Relaxed structures: ZrSi

In ZrSi, every Si atom was replaced by Al, Ge or Pd. Each began in the structure of ZrSi, and the atoms and the lattice relaxed within its symmetry.

ZrAl (Cmcm), relaxed in LDA (GPAW):
{"group": "Cmcm", "cell": {"a": 3.299, "b": 10.764, "c": 4.222}, "sites": [["Al", "4c", 0, 0.4288, 0.25], ["Zr", "4c", 0, 0.1605, 0.25]]}

ZrGe (Cmcm), relaxed in LDA (GPAW):
{"group": "Cmcm", "cell": {"a": 3.752, "b": 9.988, "c": 3.811}, "sites": [["Ge", "4c", 0, 0.4119, 0.25], ["Zr", "4c", 0, 0.1426, 0.25]]}

ZrPd (Cmcm), relaxed in r2SCAN (VASP):
{"group": "Cmcm", "cell": {"a": 3.374, "b": 10.407, "c": 4.339}, "sites": [["Pd", "4c", 0, 0.4108, 0.25], ["Zr", "4c", 0, 0.1408, 0.25]]}

ZrPd (Cmcm), relaxed in PBEsol (VASP):
{"group": "Cmcm", "cell": {"a": 3.325, "b": 10.291, "c": 4.33}, "sites": [["Pd", "4c", 0, 0.4121, 0.25], ["Zr", "4c", 0, 0.1419, 0.25]]}

ZrPd (Cmcm), relaxed in SOGGA (VASP):
{"group": "Cmcm", "cell": {"a": 3.227, "b": 10.29, "c": 4.4}, "sites": [["Pd", "4c", 0, 0.4136, 0.25], ["Zr", "4c", 0, 0.1438, 0.25]]}

ZrPd (Cmcm), relaxed in LDA (GPAW):
{"group": "Cmcm", "cell": {"a": 3.296, "b": 10.191, "c": 4.291}, "sites": [["Pd", "4c", 0, 0.4119, 0.25], ["Zr", "4c", 0, 0.142, 0.25]]}

ZrGe (Cmcm), held on the lattice of ZrSi, relaxed in r2SCAN (VASP):
{"group": "Cmcm", "cell": {"a": 3.773, "b": 9.945, "c": 3.756}, "sites": [["Ge", "4c", 0, 0.4134, 0.75], ["Zr", "4c", 0, 0.1436, 0.75]]}

ZrGe (Cmcm), held on the lattice of ZrSi, relaxed in PBEsol (VASP):
{"group": "Cmcm", "cell": {"a": 3.735, "b": 9.886, "c": 3.741}, "sites": [["Ge", "4c", 0, 0.4134, 0.25], ["Zr", "4c", 0, 0.1438, 0.25]]}

ZrGe (Cmcm), held on the lattice of ZrSi, relaxed in LDA (GPAW):
{"group": "Cmcm", "cell": {"a": 3.707, "b": 9.816, "c": 3.715}, "sites": [["Ge", "4c", 0, 0.4128, 0.25], ["Zr", "4c", 0, 0.1435, 0.25]]}
